Trigonal TiSn2S6 from first principles

TiSn2S6 was built from SnS2 (P-3m1) by replacing 33.3% of the Sn by Ti in an ordered pattern.

We optimised the atoms and lattice with plane-wave r2SCAN+D3(BJ) in VASP, keeping the symmetry. We then ran the hybrid HSE06 (VASP) and LAK (VASP) on the result. For comparison we relaxed it with rev-vdW-DF2 (VASP).

Computing times, on virtual CPUs of a shared Intel Xeon server
Method | k-points | One run
r2SCAN+D3(BJ) (VASP) | 6×6×6 | 4.5 min on 1 CPU
rev-vdW-DF2 (VASP) | 6×6×6 | 3.5 min on 1 CPU
LAK (VASP) | 6×6×6 | 7.2 min on 1 CPU
HSE06 (VASP) | 3×4×4 | 3.9 min on 8 CPUs
One run is the wall time to compute the 9-atom cell from scratch, at fixed geometry with those k-points, plus any analysis of its bands, orbitals and charges, which differs between methods.

The formation energy's elemental references include the S8 molecule. The density of states is a broadened average over interpolated bands, and can be 20% or more from the value at the Fermi level itself.

Property | Method and value
Band gap (eV) | r2SCAN+D3(BJ) gives 0.35, HSE06 gives 0.93, rev-vdW-DF2 gives 0.00, LAK gives 0.61
Formation energy (eV/atom) | r2SCAN+D3(BJ) gives −0.837, rev-vdW-DF2 gives −0.751
Volume per atom (Å³) | r2SCAN+D3(BJ) gives 21.99, rev-vdW-DF2 gives 21.88
Density of states within 0.4 eV of E_F (states/eV per atom) | rev-vdW-DF2 gives 0.27

In r2SCAN+D3(BJ) the valence edge is mainly S p; the conduction edge is mainly Ti d. Local-orbital LDA in the program CP2K disagrees on the volume per atom, giving 20.29 Å³.

At 0 K, r2SCAN+D3(BJ) finds it unstable, with imaginary vibration at the zone centre (down to 61i cm⁻¹).

The crystal is trigonal (P-31m). Its primitive cell in extended XYZ format, in Å:
9
Lattice="0 0 5.8693 0 6.2392 0 -5.4033 -3.1196 0" pbc="T T T"
S 0 2.01 1.433
S -3.663 2.115 1.433
S -1.741 -1.005 1.433
S -3.663 -2.115 4.437
S -1.741 1.005 4.437
S 0 4.229 4.437
Ti 0 0 0
Sn -3.602 0 0
Sn -1.801 3.12 0